Relaxed structures: Cd5HgS3Se3

In Cd5HgS3Se3, one Cd atom in 15 (site 1 of 5) was replaced by Zn, Ga or In. All runs used one cell of 36 atoms, in which the atoms and the lattice relaxed.

Cd5HgS3Se3 (Cm), relaxed in r2SCAN:
{"group": "Cm", "cell": {"a": 15.697, "b": 4.257, "c": 10.125, "beta": 105.31}, "sites": [["Cd", "2a", 0.0587, 0, 0.6191], ["Cd", "2a", 0.1137, 0, 0.2284], ["Cd", "2a", 0.2209, 0.5, 0.9327], ["Cd", "2a", 0.278, 0.5, 0.5564], ["Cd", "2a", 0.3832, 0, 0.2839], ["Hg", "2a", 0.4444, 0, 0.8803], ["S", "2a", 0.1524, 0.5, 0.6766], ["S", "2a", 0.2621, 0, 0.4102], ["S", "2a", 0.4299, 0.5, 0.7308], ["Se", "2a", 0.0988, 0.5, 0.0696], ["Se", "2a", 0.3191, 0, 0.0136], ["Se", "2a", 0.4847, 0.5, 0.3522]]}

Zn substituting for Cd (site 1 of 5) in Cd5HgS3Se3 (Cm), 1 in 15, relaxed in r2SCAN:
36
Lattice="-7.8244 -6.3595 0.0124 7.8244 -6.3595 -0.0124 -2.654 0 9.7105" pbc="T T T"
Se 4.861 -8.35 0.081
Se -2.855 -6.36 0.125
Se 4.861 -4.369 0.081
Se 1.496 -6.36 0.595
Se 1.347 -10.597 0.661
Se 1.347 -2.122 0.661
Cd 1.193 -8.455 2.187
Cd -6.645 -6.36 2.224
Cd 1.193 -4.264 2.187
Cd -2.588 -10.61 2.733
Cd -2.588 -2.109 2.733
Cd -2.571 -6.36 2.759
Se -1.157 -8.483 3.416
Se 6.655 -6.36 3.402
Se -1.157 -4.236 3.416
S 3.011 -8.464 3.981
S -4.801 -6.36 3.986
S 3.011 -4.255 3.981
Cd -4.942 -8.484 5.405
Cd 2.853 -6.36 5.44
Cd -4.942 -4.235 5.405
Cd -0.713 -8.465 6.037
Cd -8.541 -6.36 6.025
Cd -0.713 -4.254 6.037
S 0.598 -10.597 6.562
S 0.598 -2.122 6.562
S 0.607 -6.36 6.731
S -3.037 -8.49 7.109
S 4.8 -6.36 7.086
S -3.037 -4.229 7.109
Hg -3.266 -10.614 8.568
Hg -3.169 -6.36 8.566
Hg -3.266 -2.105 8.568
Zn 0.968 -6.36 9.043
Cd -6.837 -8.507 9.07
Cd -6.837 -4.212 9.07

Zn substituting for Cd (site 1 of 5) in Cd5HgS3Se3 (Cm), 1 in 15, relaxed in PBEsol:
36
Lattice="-7.757 -6.3023 0.0136 7.757 -6.3023 -0.0136 -2.6327 0 9.6291" pbc="T T T"
Se 4.824 -8.278 0.081
Se -2.83 -6.302 0.126
Se 4.824 -4.327 0.081
Se 1.479 -6.302 0.591
Se 1.334 -10.502 0.655
Se 1.334 -2.103 0.655
Cd 1.187 -8.38 2.171
Cd -6.582 -6.302 2.209
Cd 1.187 -4.225 2.171
Cd -2.569 -10.514 2.712
Cd -2.551 -6.302 2.739
Cd -2.569 -2.091 2.712
Se -1.146 -8.408 3.387
Se 6.6 -6.302 3.372
Se -1.146 -4.196 3.387
S 2.985 -8.389 3.95
S 2.985 -4.216 3.95
S -4.759 -6.302 3.957
Cd -4.902 -8.407 5.362
Cd 2.826 -6.302 5.393
Cd -4.902 -4.198 5.362
Cd -0.709 -8.389 5.984
Cd -8.471 -6.302 5.976
Cd -0.709 -4.215 5.984
S 0.591 -10.502 6.506
S 0.591 -2.103 6.506
S 0.599 -6.302 6.666
S 4.755 -6.302 7.026
S -3.012 -8.413 7.051
S -3.012 -4.192 7.051
Hg -3.237 -10.517 8.49
Hg -3.145 -6.302 8.49
Hg -3.237 -2.087 8.49
Cd -6.782 -8.429 8.995
Zn 0.958 -6.302 8.964
Cd -6.782 -4.175 8.995

Zn substituting for Cd (site 1 of 5) in Cd5HgS3Se3 (Cm), 1 in 15, relaxed in HSE06:
36
Lattice="-7.8328 -6.3668 0.0102 7.8328 -6.3668 -0.0102 -2.654 0 9.7278" pbc="T T T"
Se 4.878 -8.369 0.082
Se -2.857 -6.367 0.123
Se 4.878 -4.364 0.082
Se 1.483 -6.367 0.598
Se 1.344 -10.61 0.661
Se 1.344 -2.124 0.661
Cd 1.198 -8.467 2.192
Cd -6.648 -6.367 2.226
Cd 1.198 -4.266 2.192
Cd -2.585 -10.622 2.736
Cd -2.585 -2.112 2.736
Cd -2.568 -6.367 2.761
Se -1.157 -8.493 3.423
Se 6.665 -6.367 3.412
Se -1.157 -4.241 3.423
S 3.019 -8.476 3.986
S -4.802 -6.367 3.989
S 3.019 -4.258 3.986
Cd -4.947 -8.493 5.415
Cd 2.86 -6.367 5.446
Cd -4.947 -4.241 5.415
Cd -0.719 -8.477 6.046
Cd -8.555 -6.367 6.033
Cd -0.719 -4.256 6.046
S 0.597 -10.61 6.579
S 0.597 -2.124 6.579
S 0.606 -6.367 6.731
S -3.043 -8.499 7.13
S 4.801 -6.367 7.108
S -3.043 -4.235 7.13
Hg -3.26 -10.626 8.582
Hg -3.174 -6.367 8.582
Hg -3.26 -2.108 8.582
Cd -6.844 -8.515 9.087
Zn 0.973 -6.367 9.06
Cd -6.844 -4.219 9.087

Ga substituting for Cd (site 1 of 5) in Cd5HgS3Se3 (Cm), 1 in 15, relaxed in r2SCAN:
36
Lattice="-7.863 -6.3781 0.0273 7.863 -6.3781 -0.0273 -2.6855 0 9.7521" pbc="T T T"
Se 4.88 -8.355 0.077
Se 4.88 -4.402 0.077
Se -2.885 -6.378 0.151
Se 1.469 -6.378 0.562
Se 1.339 -10.619 0.666
Se 1.339 -2.137 0.666
Cd 1.207 -8.487 2.202
Cd -6.666 -6.378 2.231
Cd 1.207 -4.269 2.202
Cd -2.608 -10.641 2.796
Cd -2.607 -6.378 2.797
Cd -2.608 -2.115 2.796
Se -1.156 -8.498 3.423
Se 6.7 -6.378 3.387
Se -1.156 -4.258 3.423
S 3.015 -8.478 3.998
S -4.839 -6.378 4.015
S 3.015 -4.278 3.998
Cd -4.975 -8.513 5.429
Cd -4.975 -4.244 5.429
Cd 2.88 -6.378 5.468
Cd -8.562 -6.378 6.044
Cd -0.732 -8.512 6.052
Cd -0.732 -4.244 6.052
S 0.607 -10.624 6.596
S 0.607 -2.133 6.596
S 0.613 -6.378 6.832
S -3.052 -8.52 7.113
S 4.847 -6.378 7.072
S -3.052 -4.236 7.113
Hg -3.289 -6.378 8.517
Hg -3.275 -10.654 8.556
Hg -3.275 -2.102 8.556
Cd -6.923 -8.517 9.131
Ga 0.931 -6.378 9.146
Cd -6.923 -4.239 9.131

Ga substituting for Cd (site 1 of 5) in Cd5HgS3Se3 (Cm), 1 in 15, relaxed in PBEsol:
36
Lattice="-7.7903 -6.3207 0.0228 7.7903 -6.3207 -0.0228 -2.6555 0 9.6728" pbc="T T T"
Se 4.847 -8.298 0.084
Se -2.849 -6.321 0.146
Se 4.847 -4.343 0.084
Se 1.445 -6.321 0.57
Se 1.325 -10.525 0.657
Se 1.325 -2.117 0.657
Cd 1.202 -8.413 2.189
Cd -6.598 -6.321 2.213
Cd 1.202 -4.228 2.189
Cd -2.581 -10.541 2.772
Cd -2.581 -6.321 2.77
Cd -2.581 -2.1 2.772
Se -1.142 -8.421 3.395
Se 6.64 -6.321 3.363
Se -1.142 -4.221 3.395
S 2.991 -8.406 3.97
S -4.791 -6.321 3.983
S 2.991 -4.236 3.97
Cd -4.929 -8.434 5.387
Cd 2.851 -6.321 5.419
Cd -4.929 -4.207 5.387
Cd -0.727 -8.435 6.001
Cd -8.485 -6.321 5.99
Cd -0.727 -4.206 6.001
S 0.599 -10.529 6.541
S 0.599 -2.112 6.541
S 0.603 -6.321 6.751
S 4.798 -6.321 7.021
S -3.026 -8.445 7.063
S -3.026 -4.196 7.063
Hg -3.24 -10.561 8.489
Hg -3.238 -6.321 8.453
Hg -3.24 -2.08 8.489
Cd -6.853 -8.435 9.049
Cd -6.853 -4.207 9.049
Ga 0.933 -6.321 9.064

Ga substituting for Cd (site 1 of 5) in Cd5HgS3Se3 (Cm), 1 in 15, relaxed in HSE06:
36
Lattice="-7.8726 -6.3868 0.0221 7.8726 -6.3868 -0.0221 -2.6823 0 9.765" pbc="T T T"
Se 4.894 -8.37 0.069
Se -2.878 -6.387 0.141
Se 4.894 -4.404 0.069
Se 1.483 -6.387 0.562
Se 1.339 -10.639 0.668
Se 1.339 -2.135 0.668
Cd 1.214 -8.503 2.205
Cd -6.672 -6.387 2.24
Cd 1.214 -4.27 2.205
Cd -2.606 -10.656 2.795
Cd -2.606 -6.387 2.791
Cd -2.606 -2.117 2.795
Se -1.155 -8.509 3.427
Se 6.706 -6.387 3.4
Se -1.155 -4.265 3.427
S 3.023 -8.493 4.004
S -4.84 -6.387 4.017
S 3.023 -4.28 4.004
Cd -4.984 -8.52 5.436
Cd -4.984 -4.253 5.436
Cd 2.896 -6.387 5.469
Cd -0.743 -8.533 6.062
Cd -8.585 -6.387 6.051
Cd -0.743 -4.241 6.062
S 0.602 -10.641 6.606
S 0.602 -2.133 6.606
S 0.614 -6.387 6.839
S -3.065 -8.533 7.134
S 4.842 -6.387 7.104
S -3.065 -4.241 7.134
Hg -3.275 -6.387 8.535
Hg -3.253 -10.666 8.573
Hg -3.253 -2.108 8.573
Cd -6.925 -8.524 9.136
Ga 0.952 -6.387 9.15
Cd -6.925 -4.25 9.136

In substituting for Cd (site 1 of 5) in Cd5HgS3Se3 (Cm), 1 in 15, relaxed in r2SCAN:
36
Lattice="-7.8621 -6.4219 0.0243 7.8621 -6.4219 -0.0243 -2.6814 0 9.8028" pbc="T T T"
Se 4.977 -8.538 0.117
Se 4.977 -4.305 0.117
Se -2.883 -6.422 0.159
Se 1.355 -10.699 0.698
Se 1.327 -6.422 0.655
Se 1.355 -2.144 0.698
Cd 1.19 -8.571 2.236
Cd 1.19 -4.273 2.236
Cd -6.675 -6.422 2.253
Cd -2.605 -10.704 2.829
Cd -2.62 -6.422 2.811
Cd -2.605 -2.14 2.829
Se -1.177 -8.553 3.443
Se 6.683 -6.422 3.415
Se -1.177 -4.291 3.443
S 3.01 -8.552 4.022
S -4.851 -6.422 4.045
S 3.01 -4.292 4.022
Cd -4.983 -8.565 5.457
Cd 2.903 -6.422 5.451
Cd -4.983 -4.278 5.457
Cd -0.737 -8.586 6.058
Cd -8.573 -6.422 6.073
Cd -0.737 -4.258 6.058
S 0.595 -10.701 6.639
S 0.595 -2.143 6.639
S 0.596 -6.422 6.719
S -3.054 -8.569 7.136
S 4.827 -6.422 7.115
S -3.054 -4.275 7.136
Hg -3.313 -6.422 8.512
Hg -3.181 -10.712 8.564
Hg -3.181 -2.132 8.564
Cd -6.916 -8.548 9.178
In 0.947 -6.422 9.217
Cd -6.916 -4.295 9.178

In substituting for Cd (site 1 of 5) in Cd5HgS3Se3 (Cm), 1 in 15, relaxed in PBEsol:
36
Lattice="-7.8048 -6.3518 0.0227 7.8048 -6.3518 -0.0227 -2.6601 0 9.7206" pbc="T T T"
Se 4.952 -8.463 0.121
Se 4.952 -4.241 0.121
Se -2.857 -6.352 0.154
Se 1.342 -10.582 0.678
Se 1.307 -6.352 0.657
Se 1.342 -2.122 0.678
Cd 1.186 -8.481 2.225
Cd -6.618 -6.352 2.23
Cd 1.186 -4.223 2.225
Cd -2.583 -10.585 2.808
Cd -2.6 -6.352 2.784
Cd -2.583 -2.118 2.808
Se -1.163 -8.459 3.415
Se 6.642 -6.352 3.385
Se -1.163 -4.245 3.415
S 2.995 -8.462 3.989
S -4.811 -6.352 4.008
S 2.995 -4.241 3.989
Cd -4.946 -8.47 5.415
Cd 2.877 -6.352 5.404
Cd -4.946 -4.233 5.415
Cd -0.737 -8.49 6.009
Cd -8.512 -6.352 6.018
Cd -0.737 -4.213 6.009
S 0.59 -10.585 6.578
S 0.588 -6.352 6.636
S 0.59 -2.119 6.578
S -3.033 -8.476 7.085
S 4.792 -6.352 7.057
S -3.033 -4.227 7.085
Hg -3.177 -10.598 8.504
Hg -3.27 -6.352 8.467
Hg -3.177 -2.105 8.504
Cd -6.866 -8.451 9.091
In 0.943 -6.352 9.129
Cd -6.866 -4.252 9.091

In substituting for Cd (site 1 of 5) in Cd5HgS3Se3 (Cm), 1 in 15, relaxed in HSE06:
36
Lattice="-7.8978 -6.4077 0.0224 7.8978 -6.4077 -0.0224 -2.6911 0 9.818" pbc="T T T"
Se 4.998 -8.522 0.111
Se -2.894 -6.408 0.149
Se 4.998 -4.293 0.111
Se 1.36 -6.408 0.643
Se 1.356 -10.676 0.676
Se 1.356 -2.139 0.676
Cd 1.201 -8.555 2.245
Cd 1.201 -4.26 2.245
Cd -6.701 -6.408 2.255
Cd -2.606 -10.679 2.832
Cd -2.625 -6.408 2.807
Cd -2.606 -2.136 2.832
Se -1.172 -8.533 3.45
Se 6.722 -6.408 3.424
Se -1.172 -4.283 3.45
S 3.039 -8.536 4.022
S -4.862 -6.408 4.039
S 3.039 -4.279 4.022
Cd -5.008 -8.544 5.47
Cd 2.918 -6.408 5.459
Cd -5.008 -4.271 5.47
Cd -0.755 -8.569 6.071
Cd -8.623 -6.408 6.083
Cd -0.755 -4.246 6.071
S 0.595 -10.678 6.644
S 0.595 -2.137 6.644
S 0.599 -6.408 6.721
S 4.845 -6.408 7.143
S -3.073 -8.551 7.164
S -3.073 -4.264 7.164
Hg -3.219 -10.687 8.607
Hg -3.313 -6.408 8.576
Hg -3.219 -2.129 8.607
Cd -6.951 -8.525 9.179
In 0.963 -6.408 9.208
Cd -6.951 -4.291 9.179
